Relaxed structures: C12H12O4

In C12H12O4 at 4.5 GPa, every O atom was replaced by S, Se or Te. Each began in the structure of C12H12O4, and the atoms and the lattice relaxed at 4.5 GPa within its symmetry.

C12H12O4 (C2/m), at 4.5 GPa, relaxed in HSE06+D3 (VASP):
{"group": "C2/m", "cell": {"a": 11.947, "b": 5.832, "c": 5.902, "beta": 90.03}, "sites": [["C", "4i", 0.0686, 0, 0.183], ["C", "4i", 0.1079, 0, 0.934], ["C", "4i", 0.1673, 0.5, 0.479], ["C", "4i", 0.2233, 0, 0.8518], ["C", "8j", 0.0188, 0.1868, 0.8751], ["H", "4i", 0.1227, 0, 0.33], ["H", "4i", 0.1841, 0.5, 0.6597], ["H", "8j", 0.0356, 0.3387, 0.7773], ["H", "8j", 0.121, 0.3476, 0.4307], ["O", "4i", 0.1924, 0.5, 0.0332], ["O", "4i", 0.2255, 0, 0.6263]]}

C12H12S4 (C2/m), at 4.5 GPa, relaxed in HSE06+D3 (VASP):
{"group": "C2/m", "cell": {"a": 12.484, "b": 6.304, "c": 6.617, "beta": 93.56}, "sites": [["C", "4i", 0.0665, 0, 0.8464], ["C", "4i", 0.104, 0, 0.0725], ["C", "4i", 0.1362, 0.5, 0.5273], ["C", "4i", 0.2153, 0, 0.1541], ["C", "8j", 0.0173, 0.1735, 0.114], ["H", "4i", 0.1207, 0, 0.725], ["H", "4i", 0.1305, 0.5, 0.3629], ["H", "8j", 0.0318, 0.3132, 0.206], ["H", "8j", 0.0997, 0.3581, 0.5861], ["S", "4i", 0.1822, 0.5, 0.9845], ["S", "4i", 0.2244, 0, 0.4117]]}

C12H12S4 (C2/m), at 4.5 GPa, relaxed in rVV10 (our DFT code):
{"group": "C2/m", "cell": {"a": 12.637, "b": 6.252, "c": 6.613, "beta": 93.59}, "sites": [["C", "4i", 0.0659, 0, 0.844], ["C", "4i", 0.1042, 0, 0.0718], ["C", "4i", 0.1339, 0.5, 0.5299], ["C", "4i", 0.2148, 0, 0.1514], ["C", "8j", 0.0174, 0.1768, 0.115], ["H", "4i", 0.1195, 0, 0.7213], ["H", "4i", 0.1268, 0.5, 0.3646], ["H", "8j", 0.032, 0.3183, 0.2079], ["H", "8j", 0.0988, 0.3558, 0.591], ["S", "4i", 0.183, 0.5, 0.9915], ["S", "4i", 0.2254, 0, 0.4136]]}

C12H12S4 (C2/m), at 4.5 GPa, relaxed in r2SCAN+D3(BJ) (our DFT code):
{"group": "C2/m", "cell": {"a": 12.511, "b": 6.201, "c": 6.649, "beta": 93.61}, "sites": [["C", "4i", 0.0667, 0, 0.8464], ["C", "4i", 0.1045, 0, 0.0719], ["C", "4i", 0.1351, 0.5, 0.5296], ["C", "4i", 0.2154, 0, 0.1522], ["C", "8j", 0.0171, 0.177, 0.1139], ["H", "4i", 0.1211, 0, 0.726], ["H", "4i", 0.1293, 0.5, 0.3662], ["H", "8j", 0.0318, 0.3188, 0.2057], ["H", "8j", 0.0994, 0.3556, 0.5888], ["S", "4i", 0.1816, 0.5, 0.9869], ["S", "4i", 0.2246, 0, 0.4103]]}

C12H12Se4 (C2/m), at 4.5 GPa, relaxed in HSE06+D3 (VASP):
{"group": "C2/m", "cell": {"a": 14.422, "b": 6.179, "c": 6.145, "beta": 90.52}, "sites": [["C", "4i", 0.0423, 0, 0.1983], ["C", "4i", 0.093, 0, 0.9769], ["C", "4i", 0.149, 0.5, 0.3318], ["C", "4i", 0.1923, 0, 0.9423], ["C", "8j", 0.0244, 0.1776, 0.8882], ["H", "4i", 0.077, 0, 0.3556], ["H", "4i", 0.1206, 0.5, 0.4948], ["H", "8j", 0.0469, 0.3198, 0.8], ["H", "8j", 0.1283, 0.3557, 0.2437], ["Se", "4i", 0.2185, 0, 0.6445], ["Se", "4i", 0.2259, 0.5, 0.8446]]}

C12H12Se4 (C2/m), at 4.5 GPa, relaxed in rVV10 (our DFT code):
{"group": "C2/m", "cell": {"a": 14.469, "b": 6.197, "c": 6.194, "beta": 90.65}, "sites": [["C", "4i", 0.0424, 0, 0.1993], ["C", "4i", 0.0938, 0, 0.9781], ["C", "4i", 0.146, 0.5, 0.3328], ["C", "4i", 0.1929, 0, 0.944], ["C", "8j", 0.0244, 0.1791, 0.8881], ["H", "4i", 0.0766, 0, 0.3574], ["H", "4i", 0.1177, 0.5, 0.4957], ["H", "8j", 0.0473, 0.3217, 0.8003], ["H", "8j", 0.1256, 0.3549, 0.2445], ["Se", "4i", 0.219, 0, 0.6411], ["Se", "4i", 0.2232, 0.5, 0.8425]]}

C12H12Se4 (C2/m), at 4.5 GPa, relaxed in r2SCAN+D3(BJ) (our DFT code):
{"group": "C2/m", "cell": {"a": 14.433, "b": 6.141, "c": 6.157, "beta": 90.82}, "sites": [["C", "4i", 0.0422, 0, 0.1996], ["C", "4i", 0.0934, 0, 0.9788], ["C", "4i", 0.1487, 0.5, 0.3276], ["C", "4i", 0.1922, 0, 0.9452], ["C", "8j", 0.0244, 0.1795, 0.8883], ["H", "4i", 0.0767, 0, 0.3574], ["H", "4i", 0.1203, 0.5, 0.4899], ["H", "8j", 0.0474, 0.3222, 0.8004], ["H", "8j", 0.1285, 0.3547, 0.2388], ["Se", "4i", 0.2182, 0, 0.6457], ["Se", "4i", 0.225, 0.5, 0.8416]]}

C12H12Te4 (C2/m), at 4.5 GPa, relaxed in HSE06+D3 (VASP):
{"group": "C2/m", "cell": {"a": 13.562, "b": 6.922, "c": 6.648, "beta": 97.13}, "sites": [["C", "4i", 0.052, 0, 0.8389], ["C", "4i", 0.0995, 0, 0.0625], ["C", "4i", 0.1163, 0.5, 0.5439], ["C", "4i", 0.2043, 0, 0.1376], ["C", "8j", 0.0218, 0.1582, 0.1126], ["H", "4i", 0.0844, 0.5, 0.3862], ["H", "4i", 0.0938, 0, 0.7103], ["H", "8j", 0.0405, 0.2852, 0.2043], ["H", "8j", 0.095, 0.371, 0.6209], ["Te", "4i", 0.1897, 0.5, 0.0429], ["Te", "4i", 0.2284, 0, 0.4475]]}

C12H12Te4 (C2/m), at 4.5 GPa, relaxed in rVV10 (our DFT code):
{"group": "C2/m", "cell": {"a": 13.577, "b": 6.903, "c": 6.724, "beta": 98.09}, "sites": [["C", "4i", 0.0533, 0, 0.8419], ["C", "4i", 0.1011, 0, 0.067], ["C", "4i", 0.1128, 0.5, 0.5296], ["C", "4i", 0.2057, 0, 0.1467], ["C", "8j", 0.0214, 0.1602, 0.1135], ["H", "4i", 0.0795, 0.5, 0.3724], ["H", "4i", 0.0955, 0, 0.7156], ["H", "8j", 0.0399, 0.2877, 0.2062], ["H", "8j", 0.0924, 0.3697, 0.6068], ["Te", "4i", 0.1839, 0.5, 0.027], ["Te", "4i", 0.229, 0, 0.4615]]}

C12H12Te4 (C2/m), at 4.5 GPa, relaxed in r2SCAN+D3(BJ) (our DFT code):
{"group": "C2/m", "cell": {"a": 13.472, "b": 6.878, "c": 6.694, "beta": 98.19}, "sites": [["C", "4i", 0.0532, 0, 0.8418], ["C", "4i", 0.1012, 0, 0.0663], ["C", "4i", 0.1135, 0.5, 0.5305], ["C", "4i", 0.2063, 0, 0.1458], ["C", "8j", 0.0216, 0.1596, 0.1132], ["H", "4i", 0.0806, 0.5, 0.3734], ["H", "4i", 0.0955, 0, 0.716], ["H", "8j", 0.0405, 0.2869, 0.2056], ["H", "8j", 0.0925, 0.3702, 0.6071], ["Te", "4i", 0.1844, 0.5, 0.0277], ["Te", "4i", 0.2293, 0, 0.4571]]}
